Relaxed structures: HfN

One point defect at a time was put into strained HfN: N vacancy; Hf vacancy; H interstitial. The perfect cell has 32 atoms. Its lattice was held, and the atoms relaxed.

HfN (I4/mmm), under -1% of biaxial strain in the (001) plane, relaxed in PBEsol (VASP):
{"group": "I4/mmm", "cell": {"a": 3.143, "c": 4.505}, "sites": [["Hf", "2a", 0, 0, 0], ["N", "2b", 0, 0, 0.5]]}

A neutral N vacancy in HfN (I4/mmm), under -1% of biaxial strain in the (001) plane, 32-atom cell, relaxed in PBEsol (VASP):
{"group": "I4/mmm", "cell": {"a": 8.891, "c": 9.01}, "sites": [["Hf", "4d", 0, 0.5, 0.25], ["Hf", "4e", 0, 0, 0.2488], ["Hf", "8f", 0.25, 0.25, 0.25], ["Hf", "8i", 0, 0.2502, 0], ["Hf", "8j", 0, 0.249, 0.5], ["N", "2a", 0, 0, 0], ["N", "4c", 0, 0.5, 0], ["N", "8h", 0.2486, 0.2486, 0], ["N", "16n", 0, 0.2516, 0.248]]}

A neutral Hf vacancy in HfN (I4/mmm), under -1% of biaxial strain in the (001) plane, 32-atom cell, relaxed in PBEsol (VASP):
{"group": "I4/mmm", "cell": {"a": 8.891, "c": 9.01}, "sites": [["Hf", "2b", 0, 0, 0.5], ["Hf", "4c", 0, 0.5, 0], ["Hf", "8h", 0.246, 0.246, 0], ["Hf", "16n", 0, 0.2465, 0.2459], ["N", "4d", 0, 0.5, 0.25], ["N", "4e", 0, 0, 0.256], ["N", "8f", 0.25, 0.25, 0.25], ["N", "8i", 0, 0.2537, 0], ["N", "8j", 0, 0.25, 0.5]]}

A neutral H interstitial in HfN (I4/mmm), under -1% of biaxial strain in the (001) plane, 32-atom cell, relaxed in PBEsol (VASP):
{"group": "I-42m", "cell": {"a": 8.891, "c": 9.01}, "sites": [["H", "2a", 0, 0, 0], ["Hf", "8i", 0.1233, 0.1233, 0.1235], ["Hf", "8i", 0.1259, 0.1259, 0.623], ["Hf", "16j", 0.1236, 0.3744, 0.3744], ["N", "8i", 0.1241, 0.1241, 0.3724], ["N", "8i", 0.1324, 0.1324, 0.866], ["N", "16j", 0.1242, 0.373, 0.1243]]}
